Relaxed structures: CdHgS2

In CdHgS2, every Cd atom was replaced by Mg, Mn or Pb. Each began in the structure of CdHgS2, and the atoms and the lattice relaxed within its symmetry.

CdHgS2 (P3m1), relaxed in HSE06 (our DFT code):
{"group": "P3m1", "cell": {"a": 4.181, "c": 20.402}, "sites": [["Cd", "1a", 0, 0, 0.1666], ["Cd", "1a", 0, 0, 0.5001], ["Cd", "1c", "2/3", "1/3", 0.6657], ["Hg", "1a", 0, 0, 0.8328], ["Hg", "1c", "2/3", "1/3", 0.0007], ["Hg", "1c", "2/3", "1/3", 0.3341], ["S", "1a", 0, 0, 0.2921], ["S", "1a", 0, 0, 0.6254], ["S", "1a", 0, 0, 0.9588], ["S", "1c", "2/3", "1/3", 0.1266], ["S", "1c", "2/3", "1/3", 0.46], ["S", "1c", "2/3", "1/3", 0.7911]]}

CdHgS2 (P3m1), relaxed in r2SCAN (our DFT code):
{"group": "P3m1", "cell": {"a": 4.181, "c": 20.397}, "sites": [["Cd", "1a", 0, 0, 0.1667], ["Cd", "1a", 0, 0, 0.5001], ["Cd", "1c", "2/3", "1/3", 0.6653], ["Hg", "1a", 0, 0, 0.8327], ["Hg", "1c", "2/3", "1/3", 0.0009], ["Hg", "1c", "2/3", "1/3", 0.3343], ["S", "1a", 0, 0, 0.292], ["S", "1a", 0, 0, 0.6253], ["S", "1a", 0, 0, 0.9587], ["S", "1c", "2/3", "1/3", 0.1271], ["S", "1c", "2/3", "1/3", 0.4604], ["S", "1c", "2/3", "1/3", 0.7906]]}

CdHgS2 (P3m1), relaxed in vdW-DF2 (VASP):
{"group": "P3m1", "cell": {"a": 4.336, "c": 21.29}, "sites": [["Cd", "1a", 0, 0, 0.1673], ["Cd", "1a", 0, 0, 0.5007], ["Cd", "1c", "2/3", "1/3", 0.6644], ["Hg", "1a", 0, 0, 0.8322], ["Hg", "1c", "2/3", "1/3", 0.0019], ["Hg", "1c", "2/3", "1/3", 0.3354], ["S", "1a", 0, 0, 0.2914], ["S", "1a", 0, 0, 0.6248], ["S", "1a", 0, 0, 0.958], ["S", "1c", "2/3", "1/3", 0.1281], ["S", "1c", "2/3", "1/3", 0.4614], ["S", "1c", "2/3", "1/3", 0.7885]]}

CdHgS2 (P3m1), relaxed in LDA (our DFT code):
{"group": "P3m1", "cell": {"a": 4.094, "c": 20.005}, "sites": [["Cd", "1a", 0, 0, 0.1669], ["Cd", "1a", 0, 0, 0.5003], ["Cd", "1c", "2/3", "1/3", 0.6654], ["Hg", "1a", 0, 0, 0.8326], ["Hg", "1c", "2/3", "1/3", 0.001], ["Hg", "1c", "2/3", "1/3", 0.3344], ["S", "1a", 0, 0, 0.292], ["S", "1a", 0, 0, 0.6254], ["S", "1a", 0, 0, 0.9585], ["S", "1c", "2/3", "1/3", 0.127], ["S", "1c", "2/3", "1/3", 0.4603], ["S", "1c", "2/3", "1/3", 0.7905]]}

CdHgS2 (P3m1), relaxed in r2SCAN+SOC (our DFT code):
{"group": "P3m1", "cell": {"a": 4.172, "c": 20.358}, "sites": [["Cd", "1a", 0, 0, 0.1666], ["Cd", "1a", 0, 0, 0.5], ["Cd", "1c", "2/3", "1/3", 0.6658], ["Hg", "1a", 0, 0, 0.833], ["Hg", "1c", "2/3", "1/3", 0.0006], ["Hg", "1c", "2/3", "1/3", 0.3341], ["S", "1a", 0, 0, 0.2921], ["S", "1a", 0, 0, 0.6254], ["S", "1a", 0, 0, 0.9588], ["S", "1c", "2/3", "1/3", 0.1266], ["S", "1c", "2/3", "1/3", 0.4599], ["S", "1c", "2/3", "1/3", 0.7913]]}

CdHgS2 (P3m1), relaxed in HISS (our DFT code):
{"group": "P3m1", "cell": {"a": 4.154, "c": 20.275}, "sites": [["Cd", "1a", 0, 0, 0.1666], ["Cd", "1a", 0, 0, 0.5], ["Cd", "1c", "2/3", "1/3", 0.6659], ["Hg", "1a", 0, 0, 0.833], ["Hg", "1c", "2/3", "1/3", 0.0006], ["Hg", "1c", "2/3", "1/3", 0.334], ["S", "1a", 0, 0, 0.2922], ["S", "1a", 0, 0, 0.6254], ["S", "1a", 0, 0, 0.9588], ["S", "1c", "2/3", "1/3", 0.1264], ["S", "1c", "2/3", "1/3", 0.4597], ["S", "1c", "2/3", "1/3", 0.7914]]}

CdHgS2 (P3m1), relaxed in rev-vdW-DF2 (CP2K):
{"group": "P3m1", "cell": {"a": 4.213, "c": 20.617}, "sites": [["Cd", "1a", 0, 0, 0.1669], ["Cd", "1a", 0, 0, 0.5002], ["Cd", "1c", "2/3", "1/3", 0.6652], ["Hg", "1a", 0, 0, 0.8326], ["Hg", "1c", "2/3", "1/3", 0.0013], ["Hg", "1c", "2/3", "1/3", 0.3347], ["S", "1a", 0, 0, 0.2917], ["S", "1a", 0, 0, 0.6251], ["S", "1a", 0, 0, 0.9584], ["S", "1c", "2/3", "1/3", 0.1273], ["S", "1c", "2/3", "1/3", 0.4606], ["S", "1c", "2/3", "1/3", 0.7899]]}

MgHgS2 (P3m1), relaxed in HSE06 (our DFT code):
{"group": "P3m1", "cell": {"a": 4.112, "c": 19.93}, "sites": [["Hg", "1a", 0, 0, 0.8292], ["Hg", "1c", "2/3", "1/3", 0.0038], ["Hg", "1c", "2/3", "1/3", 0.3372], ["Mg", "1a", 0, 0, 0.1675], ["Mg", "1a", 0, 0, 0.5011], ["Mg", "1c", "2/3", "1/3", 0.6602], ["S", "1a", 0, 0, 0.2912], ["S", "1a", 0, 0, 0.6241], ["S", "1a", 0, 0, 0.9578], ["S", "1c", "2/3", "1/3", 0.1324], ["S", "1c", "2/3", "1/3", 0.4657], ["S", "1c", "2/3", "1/3", 0.7838]]}

MgHgS2 (P3m1), relaxed in PBEsol (VASP):
{"group": "P3m1", "cell": {"a": 4.1, "c": 19.791}, "sites": [["Hg", "1a", 0, 0, 0.8292], ["Hg", "1c", "2/3", "1/3", 0.0037], ["Hg", "1c", "2/3", "1/3", 0.3371], ["Mg", "1a", 0, 0, 0.1671], ["Mg", "1a", 0, 0, 0.5006], ["Mg", "1c", "2/3", "1/3", 0.6599], ["S", "1a", 0, 0, 0.2915], ["S", "1a", 0, 0, 0.6243], ["S", "1a", 0, 0, 0.9579], ["S", "1c", "2/3", "1/3", 0.1326], ["S", "1c", "2/3", "1/3", 0.4659], ["S", "1c", "2/3", "1/3", 0.7842]]}

MgHgS2 (P3m1), relaxed in r2SCAN (our DFT code):
{"group": "P3m1", "cell": {"a": 4.11, "c": 19.973}, "sites": [["Hg", "1a", 0, 0, 0.8294], ["Hg", "1c", "2/3", "1/3", 0.0041], ["Hg", "1c", "2/3", "1/3", 0.3376], ["Mg", "1a", 0, 0, 0.1675], ["Mg", "1a", 0, 0, 0.5011], ["Mg", "1c", "2/3", "1/3", 0.66], ["S", "1a", 0, 0, 0.2908], ["S", "1a", 0, 0, 0.6239], ["S", "1a", 0, 0, 0.9576], ["S", "1c", "2/3", "1/3", 0.1327], ["S", "1c", "2/3", "1/3", 0.466], ["S", "1c", "2/3", "1/3", 0.7832]]}

MgHgS2 (P3m1), relaxed in LDA (our DFT code):
{"group": "P3m1", "cell": {"a": 4.053, "c": 19.578}, "sites": [["Hg", "1a", 0, 0, 0.8295], ["Hg", "1c", "2/3", "1/3", 0.0035], ["Hg", "1c", "2/3", "1/3", 0.3369], ["Mg", "1a", 0, 0, 0.167], ["Mg", "1a", 0, 0, 0.5005], ["Mg", "1c", "2/3", "1/3", 0.6604], ["S", "1a", 0, 0, 0.2914], ["S", "1a", 0, 0, 0.6244], ["S", "1a", 0, 0, 0.9579], ["S", "1c", "2/3", "1/3", 0.1322], ["S", "1c", "2/3", "1/3", 0.4654], ["S", "1c", "2/3", "1/3", 0.7848]]}

MgHgS2 (P3m1), relaxed in HISS (our DFT code):
{"group": "P3m1", "cell": {"a": 4.094, "c": 19.829}, "sites": [["Hg", "1a", 0, 0, 0.8296], ["Hg", "1c", "2/3", "1/3", 0.0034], ["Hg", "1c", "2/3", "1/3", 0.3369], ["Mg", "1a", 0, 0, 0.1674], ["Mg", "1a", 0, 0, 0.5009], ["Mg", "1c", "2/3", "1/3", 0.6608], ["S", "1a", 0, 0, 0.2913], ["S", "1a", 0, 0, 0.6242], ["S", "1a", 0, 0, 0.958], ["S", "1c", "2/3", "1/3", 0.1318], ["S", "1c", "2/3", "1/3", 0.4651], ["S", "1c", "2/3", "1/3", 0.7847]]}

MnHgS2 (P3m1), spin-polarized, relaxed in HSE06 (our DFT code):
{"group": "P3m1", "cell": {"a": 4.114, "c": 19.934}, "sites": [["Hg", "1a", 0, 0, 0.8295], ["Hg", "1c", "2/3", "1/3", 0.0039], ["Hg", "1c", "2/3", "1/3", 0.3371], ["Mn", "1a", 0, 0, 0.1678], ["Mn", "1a", 0, 0, 0.5011], ["Mn", "1c", "2/3", "1/3", 0.6607], ["S", "1a", 0, 0, 0.2906], ["S", "1a", 0, 0, 0.6242], ["S", "1a", 0, 0, 0.9578], ["S", "1c", "2/3", "1/3", 0.1324], ["S", "1c", "2/3", "1/3", 0.4654], ["S", "1c", "2/3", "1/3", 0.7835]]}

MnHgS2 (P3m1), spin-polarized, relaxed in PBEsol (VASP):
{"group": "P3m1", "cell": {"a": 4.052, "c": 19.623}, "sites": [["Hg", "1a", 0, 0, 0.8285], ["Hg", "1c", "2/3", "1/3", 0.0062], ["Hg", "1c", "2/3", "1/3", 0.3389], ["Mn", "1a", 0, 0, 0.1683], ["Mn", "1a", 0, 0, 0.5018], ["Mn", "1c", "2/3", "1/3", 0.6581], ["S", "1a", 0, 0, 0.289], ["S", "1a", 0, 0, 0.6239], ["S", "1a", 0, 0, 0.9571], ["S", "1c", "2/3", "1/3", 0.1355], ["S", "1c", "2/3", "1/3", 0.4684], ["S", "1c", "2/3", "1/3", 0.7783]]}

MnHgS2 (P3m1), spin-polarized, relaxed in r2SCAN (our DFT code):
{"group": "P3m1", "cell": {"a": 4.093, "c": 19.925}, "sites": [["Hg", "1a", 0, 0, 0.8294], ["Hg", "1c", "2/3", "1/3", 0.0052], ["Hg", "1c", "2/3", "1/3", 0.3382], ["Mn", "1a", 0, 0, 0.1682], ["Mn", "1a", 0, 0, 0.5016], ["Mn", "1c", "2/3", "1/3", 0.6598], ["S", "1a", 0, 0, 0.2895], ["S", "1a", 0, 0, 0.6238], ["S", "1a", 0, 0, 0.9572], ["S", "1c", "2/3", "1/3", 0.1336], ["S", "1c", "2/3", "1/3", 0.4666], ["S", "1c", "2/3", "1/3", 0.7809]]}

MnHgS2 (P3m1), spin-polarized, relaxed in LDA (our DFT code):
{"group": "P3m1", "cell": {"a": 3.978, "c": 19.407}, "sites": [["Hg", "1a", 0, 0, 0.8284], ["Hg", "1c", "2/3", "1/3", 0.007], ["Hg", "1c", "2/3", "1/3", 0.3404], ["Mn", "1a", 0, 0, 0.1688], ["Mn", "1a", 0, 0, 0.5026], ["Mn", "1c", "2/3", "1/3", 0.6569], ["S", "1a", 0, 0, 0.288], ["S", "1a", 0, 0, 0.6242], ["S", "1a", 0, 0, 0.9564], ["S", "1c", "2/3", "1/3", 0.1359], ["S", "1c", "2/3", "1/3", 0.4693], ["S", "1c", "2/3", "1/3", 0.7762]]}

MnHgS2 (P3m1), spin-polarized, relaxed in HISS (our DFT code):
{"group": "P3m1", "cell": {"a": 4.101, "c": 19.872}, "sites": [["Hg", "1a", 0, 0, 0.8301], ["Hg", "1c", "2/3", "1/3", 0.0032], ["Hg", "1c", "2/3", "1/3", 0.3365], ["Mn", "1a", 0, 0, 0.1675], ["Mn", "1a", 0, 0, 0.5007], ["Mn", "1c", "2/3", "1/3", 0.6616], ["S", "1a", 0, 0, 0.291], ["S", "1a", 0, 0, 0.6244], ["S", "1a", 0, 0, 0.9581], ["S", "1c", "2/3", "1/3", 0.1313], ["S", "1c", "2/3", "1/3", 0.4644], ["S", "1c", "2/3", "1/3", 0.7851]]}

PbHgS2 (P3m1), unstable to distortion according to a learned potential, relaxed in HSE06 (our DFT code):
{"group": "P3m1", "cell": {"a": 4.222, "c": 23.666}, "sites": [["Hg", "1a", 0, 0, 0.8486], ["Hg", "1c", "2/3", "1/3", 0.3261], ["Hg", "1c", "2/3", "1/3", 0.9907], ["Pb", "1a", 0, 0, 0.1605], ["Pb", "1a", 0, 0, 0.4945], ["Pb", "1c", "2/3", "1/3", 0.6836], ["S", "1a", 0, 0, 0.296], ["S", "1a", 0, 0, 0.6275], ["S", "1a", 0, 0, 0.9626], ["S", "1c", "2/3", "1/3", 0.1054], ["S", "1c", "2/3", "1/3", 0.44], ["S", "1c", "2/3", "1/3", 0.8185]]}

PbHgS2 (P3m1), unstable to distortion according to a learned potential, relaxed in PBEsol (VASP):
{"group": "P3m1", "cell": {"a": 4.195, "c": 23.211}, "sites": [["Hg", "1a", 0, 0, 0.8478], ["Hg", "1c", "2/3", "1/3", 0.3273], ["Hg", "1c", "2/3", "1/3", 0.992], ["Pb", "1a", 0, 0, 0.1624], ["Pb", "1a", 0, 0, 0.4965], ["Pb", "1c", "2/3", "1/3", 0.6839], ["S", "1a", 0, 0, 0.2949], ["S", "1a", 0, 0, 0.626], ["S", "1a", 0, 0, 0.9613], ["S", "1c", "2/3", "1/3", 0.1056], ["S", "1c", "2/3", "1/3", 0.4404], ["S", "1c", "2/3", "1/3", 0.8159]]}

PbHgS2 (P3m1), unstable to distortion according to a learned potential, relaxed in r2SCAN (our DFT code):
{"group": "P3m1", "cell": {"a": 4.216, "c": 23.66}, "sites": [["Hg", "1a", 0, 0, 0.8487], ["Hg", "1c", "2/3", "1/3", 0.3262], ["Hg", "1c", "2/3", "1/3", 0.9909], ["Pb", "1a", 0, 0, 0.161], ["Pb", "1a", 0, 0, 0.4951], ["Pb", "1c", "2/3", "1/3", 0.6841], ["S", "1a", 0, 0, 0.2955], ["S", "1a", 0, 0, 0.6272], ["S", "1a", 0, 0, 0.9623], ["S", "1c", "2/3", "1/3", 0.1052], ["S", "1c", "2/3", "1/3", 0.4397], ["S", "1c", "2/3", "1/3", 0.818]]}

PbHgS2 (P3m1), unstable to distortion according to a learned potential, relaxed in vdW-DF2 (VASP):
{"group": "P3m1", "cell": {"a": 4.421, "c": 23.992}, "sites": [["Hg", "1a", 0, 0, 0.8458], ["Hg", "1c", "2/3", "1/3", 0.3279], ["Hg", "1c", "2/3", "1/3", 0.993], ["Pb", "1a", 0, 0, 0.1629], ["Pb", "1a", 0, 0, 0.4966], ["Pb", "1c", "2/3", "1/3", 0.6812], ["S", "1a", 0, 0, 0.2944], ["S", "1a", 0, 0, 0.6259], ["S", "1a", 0, 0, 0.9614], ["S", "1c", "2/3", "1/3", 0.1091], ["S", "1c", "2/3", "1/3", 0.4435], ["S", "1c", "2/3", "1/3", 0.8123]]}

PbHgS2 (P3m1), unstable to distortion according to a learned potential, relaxed in LDA (our DFT code):
{"group": "P3m1", "cell": {"a": 4.137, "c": 22.975}, "sites": [["Hg", "1a", 0, 0, 0.8482], ["Hg", "1c", "2/3", "1/3", 0.3274], ["Hg", "1c", "2/3", "1/3", 0.9921], ["Pb", "1a", 0, 0, 0.1626], ["Pb", "1a", 0, 0, 0.4967], ["Pb", "1c", "2/3", "1/3", 0.6847], ["S", "1a", 0, 0, 0.2948], ["S", "1a", 0, 0, 0.6258], ["S", "1a", 0, 0, 0.9611], ["S", "1c", "2/3", "1/3", 0.1048], ["S", "1c", "2/3", "1/3", 0.4396], ["S", "1c", "2/3", "1/3", 0.8163]]}

PbHgS2 (P3m1), unstable to distortion according to a learned potential, relaxed in r2SCAN+SOC (our DFT code):
{"group": "P3m1", "cell": {"a": 4.189, "c": 23.836}, "sites": [["Hg", "1a", 0, 0, 0.8492], ["Hg", "1c", "2/3", "1/3", 0.3257], ["Hg", "1c", "2/3", "1/3", 0.9904], ["Pb", "1a", 0, 0, 0.1605], ["Pb", "1a", 0, 0, 0.4945], ["Pb", "1c", "2/3", "1/3", 0.6846], ["S", "1a", 0, 0, 0.2961], ["S", "1a", 0, 0, 0.6276], ["S", "1a", 0, 0, 0.9626], ["S", "1c", "2/3", "1/3", 0.1044], ["S", "1c", "2/3", "1/3", 0.4389], ["S", "1c", "2/3", "1/3", 0.8197]]}

PbHgS2 (P3m1), unstable to distortion according to a learned potential, relaxed in HISS (our DFT code):
{"group": "P3m1", "cell": {"a": 4.184, "c": 23.735}, "sites": [["Hg", "1a", 0, 0, 0.8493], ["Hg", "1c", "2/3", "1/3", 0.3253], ["Hg", "1c", "2/3", "1/3", 0.99], ["Pb", "1a", 0, 0, 0.1596], ["Pb", "1a", 0, 0, 0.4936], ["Pb", "1c", "2/3", "1/3", 0.6841], ["S", "1a", 0, 0, 0.2965], ["S", "1a", 0, 0, 0.6281], ["S", "1a", 0, 0, 0.9631], ["S", "1c", "2/3", "1/3", 0.1047], ["S", "1c", "2/3", "1/3", 0.4392], ["S", "1c", "2/3", "1/3", 0.8204]]}

PbHgS2 (P3m1), unstable to distortion according to a learned potential, relaxed in rev-vdW-DF2 (CP2K):
{"group": "P3m1", "cell": {"a": 4.278, "c": 23.72}, "sites": [["Hg", "1a", 0, 0, 0.8487], ["Hg", "1c", "2/3", "1/3", 0.327], ["Hg", "1c", "2/3", "1/3", 0.9917], ["Pb", "1a", 0, 0, 0.1619], ["Pb", "1a", 0, 0, 0.4961], ["Pb", "1c", "2/3", "1/3", 0.6842], ["S", "1a", 0, 0, 0.2947], ["S", "1a", 0, 0, 0.6262], ["S", "1a", 0, 0, 0.9617], ["S", "1c", "2/3", "1/3", 0.1052], ["S", "1c", "2/3", "1/3", 0.44], ["S", "1c", "2/3", "1/3", 0.8166]]}

MnHgS2 (P3m1), held on the lattice of CdHgS2, spin-polarized, relaxed in HSE06 (our DFT code):
{"group": "P3m1", "cell": {"a": 4.181, "c": 20.401}, "sites": [["Hg", "1a", 0, 0, 0.8298], ["Hg", "1c", "2/3", "1/3", 0.0036], ["Hg", "1c", "2/3", "1/3", 0.3368], ["Mn", "1a", 0, 0, 0.1681], ["Mn", "1a", 0, 0, 0.5014], ["Mn", "1c", "2/3", "1/3", 0.6616], ["S", "1a", 0, 0, 0.2906], ["S", "1a", 0, 0, 0.624], ["S", "1a", 0, 0, 0.9577], ["S", "1c", "2/3", "1/3", 0.1316], ["S", "1c", "2/3", "1/3", 0.4647], ["S", "1c", "2/3", "1/3", 0.784]]}

MnHgS2 (P3m1), held on the lattice of CdHgS2, spin-polarized, relaxed in PBEsol (VASP):
{"group": "P3m1", "cell": {"a": 4.15, "c": 20.265}, "sites": [["Hg", "1a", 0, 0, 0.8287], ["Hg", "1c", "2/3", "1/3", 0.0052], ["Hg", "1c", "2/3", "1/3", 0.3381], ["Mn", "1a", 0, 0, 0.1691], ["Mn", "1a", 0, 0, 0.5024], ["Mn", "1c", "2/3", "1/3", 0.6598], ["S", "1a", 0, 0, 0.2892], ["S", "1a", 0, 0, 0.6236], ["S", "1a", 0, 0, 0.957], ["S", "1c", "2/3", "1/3", 0.1342], ["S", "1c", "2/3", "1/3", 0.4672], ["S", "1c", "2/3", "1/3", 0.7794]]}

MnHgS2 (P3m1), held on the lattice of CdHgS2, spin-polarized, relaxed in r2SCAN (our DFT code):
{"group": "P3m1", "cell": {"a": 4.181, "c": 20.396}, "sites": [["Hg", "1a", 0, 0, 0.8293], ["Hg", "1c", "2/3", "1/3", 0.0044], ["Hg", "1c", "2/3", "1/3", 0.3376], ["Mn", "1a", 0, 0, 0.1686], ["Mn", "1a", 0, 0, 0.5019], ["Mn", "1c", "2/3", "1/3", 0.6606], ["S", "1a", 0, 0, 0.2898], ["S", "1a", 0, 0, 0.6238], ["S", "1a", 0, 0, 0.9573], ["S", "1c", "2/3", "1/3", 0.133], ["S", "1c", "2/3", "1/3", 0.466], ["S", "1c", "2/3", "1/3", 0.7817]]}

MnHgS2 (P3m1), held on the lattice of CdHgS2, spin-polarized, relaxed in LDA (our DFT code):
{"group": "P3m1", "cell": {"a": 4.094, "c": 20.007}, "sites": [["Hg", "1a", 0, 0, 0.8289], ["Hg", "1c", "2/3", "1/3", 0.0055], ["Hg", "1c", "2/3", "1/3", 0.3383], ["Mn", "1a", 0, 0, 0.1692], ["Mn", "1a", 0, 0, 0.5026], ["Mn", "1c", "2/3", "1/3", 0.6598], ["S", "1a", 0, 0, 0.2887], ["S", "1a", 0, 0, 0.6237], ["S", "1a", 0, 0, 0.9569], ["S", "1c", "2/3", "1/3", 0.1344], ["S", "1c", "2/3", "1/3", 0.4672], ["S", "1c", "2/3", "1/3", 0.7788]]}

MnHgS2 (P3m1), held on the lattice of CdHgS2, spin-polarized, relaxed in HISS (our DFT code):
{"group": "P3m1", "cell": {"a": 4.154, "c": 20.277}, "sites": [["Hg", "1a", 0, 0, 0.8306], ["Hg", "1c", "2/3", "1/3", 0.003], ["Hg", "1c", "2/3", "1/3", 0.3363], ["Mn", "1a", 0, 0, 0.1677], ["Mn", "1a", 0, 0, 0.501], ["Mn", "1c", "2/3", "1/3", 0.6624], ["S", "1a", 0, 0, 0.2909], ["S", "1a", 0, 0, 0.6242], ["S", "1a", 0, 0, 0.958], ["S", "1c", "2/3", "1/3", 0.1305], ["S", "1c", "2/3", "1/3", 0.4637], ["S", "1c", "2/3", "1/3", 0.7856]]}
